Relaxed structures: Co2PdSe4

The Pd and Co atoms of Co2PdSe4 were arranged in different patterns on the sites that they share. All patterns used one cell of 14 atoms with 6 of these sites, and the atoms and the lattice relaxed.

Co2PdSe4 (P-1), C2/m order, relaxed in r2SCAN:
{"group": "P-1", "cell": {"a": 3.563, "b": 6.135, "c": 6.629, "alpha": 63.81, "beta": 74.41, "gamma": 89.99}, "sites": [["Co", "2i", 0.2592, 0.2763, 0.4814], ["Pd", "1a", 0, 0, 0], ["Se", "2i", 0.135, 0.4692, 0.7305], ["Se", "2i", 0.3527, 0.0119, 0.2947]]}

Co2PdSe4 (P-1), C2/m order, relaxed in PBEsol:
{"group": "P-1", "cell": {"a": 3.584, "b": 6.066, "c": 6.422, "alpha": 63.54, "beta": 73.8, "gamma": 89.98}, "sites": [["Co", "2i", 0.2597, 0.2797, 0.4802], ["Pd", "1a", 0, 0, 0], ["Se", "2i", 0.1314, 0.4726, 0.7378], ["Se", "2i", 0.3518, 0.0109, 0.2965]]}

Co2PdSe4 (P-1), P-1 order, relaxed in PBEsol:
{"group": "P-1", "cell": {"a": 6.135, "b": 6.599, "c": 6.923, "alpha": 103.37, "beta": 108.4, "gamma": 107.29}, "sites": [["Co", "2i", 0.0191, 0.4878, 0.7461], ["Co", "2i", 0.3189, 0.3478, 0.2986], ["Pd", "2i", 0.4909, 0.0017, 0.7873], ["Se", "2i", 0.0071, 0.7592, 0.5757], ["Se", "2i", 0.0155, 0.7508, 0.0414], ["Se", "2i", 0.4289, 0.7264, 0.4226], ["Se", "2i", 0.45, 0.659, 0.9071]]}

Co2PdSe4 (P1), Cm order, relaxed in r2SCAN:
14
Lattice="6.0796 -1.7747 0.0009 3.0981 1.7752 5.6133 -2.9825 -3.5516 5.6132" pbc="T T T"
Pd 2.366 0.001 1.597
Se 6.162 -1.776 2.614
Se 2.947 -1.774 3.232
Co 0.746 -1.776 4.004
Se 4.738 -3.551 5.374
Se 4.738 0 5.374
Co 3.138 -1.775 5.547
Se 1.472 -3.552 5.702
Se 1.473 -0.001 5.701
Pd 5.463 -1.775 7.211
Se 3.18 -1.777 8.227
Se -0.035 -1.775 8.845
Co 3.843 -3.552 9.618
Co 0.156 -1.776 11.16

Co2PdSe4 (P1), Cm order, relaxed in PBEsol:
14
Lattice="5.8717 -1.7865 -0.0715 2.9247 1.785 5.461 -2.9467 -3.5732 5.534" pbc="T T T"
Pd 2.284 0.001 1.55
Se 5.86 -1.789 2.463
Se 2.876 -1.785 3.132
Co 0.659 -1.789 3.886
Se 4.534 -3.573 5.221
Se 4.534 -0.001 5.221
Co 2.932 -1.787 5.441
Se 1.349 -3.573 5.544
Se 1.349 -0.001 5.544
Pd 5.209 -1.786 7.012
Se 2.914 -1.79 7.996
Se -0.071 -1.786 8.665
Co 3.584 -3.576 9.348
Co -0.015 -1.788 10.974

Co2PdSe4 (P1), P1 order, relaxed in PBEsol:
14
Lattice="5.9553 -1.8316 0.012 3.0302 1.7837 5.398 -2.9073 -3.6444 5.4154" pbc="T T T"
Pd 2.294 -0.019 1.577
Se 5.955 -1.846 2.615
Se 2.937 -1.935 3.008
Co 0.726 -1.811 3.864
Se 4.741 -3.513 5.298
Co 3.017 -1.886 5.339
Se 4.753 -0.186 5.289
Se 1.339 -3.563 5.426
Pd 3.038 -5.444 5.475
Se 1.352 -0.111 5.49
Co 5.391 -1.869 6.933
Se 3.217 -1.866 7.859
Se 0.004 -1.735 8.346
Co 3.793 -3.693 9.273
